Crystal record: AuCuIn2O4 (C2/m)

The starting structure is that of CuAlO2 (R-3m), with half of the Cu replaced by Au and Al replaced by In in one ordered arrangement.

Method
VASP relaxed the cell in PBEsol, with PBE PAW potentials (O, Cu, In_d, Au), a 520 eV cutoff, Gaussian smearing of 0.02 eV. A copy was also relaxed with the machine-learned potential MACE-MPA-0+D3(BJ).

Computing times, on virtual CPUs of a shared server
Method | k-points | One run
PBEsol (VASP) | 8×5×8 | 3.3 min on 1 CPU
MACE-MPA-0+D3(BJ) | n/a | under 1 s on 1 CPU
One run is the wall time to compute the 8-atom cell from scratch, at fixed geometry with those k-points, plus any analysis of its bands, orbitals and charges, which differs between methods.

Properties
Property | Method and value
Band gap (eV) | PBEsol gives 0.17
Formation energy (eV/atom) | PBEsol gives −1.110, MACE-MPA-0+D3(BJ) gives −1.190
Volume per atom (Å³) | PBEsol gives 14.15, MACE-MPA-0+D3(BJ) gives 14.59
Bulk modulus (GPa) | MACE-MPA-0+D3(BJ) gives 108

Stability
At 0 K, MACE-MPA-0+D3(BJ) finds no imaginary vibration in a supercell of 16 atoms.

Structure
The crystal is monoclinic (C2/m). Its primitive cell in JSON:
{"lattice_angstrom": [[0.0, 3.3165, 0.0], [-0.8758, 0.0, 5.6473], [6.0442, -1.6582, 0.0]], "species": ["O", "O", "O", "O", "Cu", "In", "In", "Au"], "fractional": [[0.3442, 0.4522, 0.6884], [0.1675, 0.0626, 0.3349], [0.8325, 0.9374, 0.6651], [0.6558, 0.5478, 0.3116], [0.5, 0.5, 0.0], [0.7555, 0.2569, 0.5109], [0.2445, 0.7431, 0.4891], [0.0, 0.0, 0.0]]}

In has 6 O at 2.17 to 2.20 Å.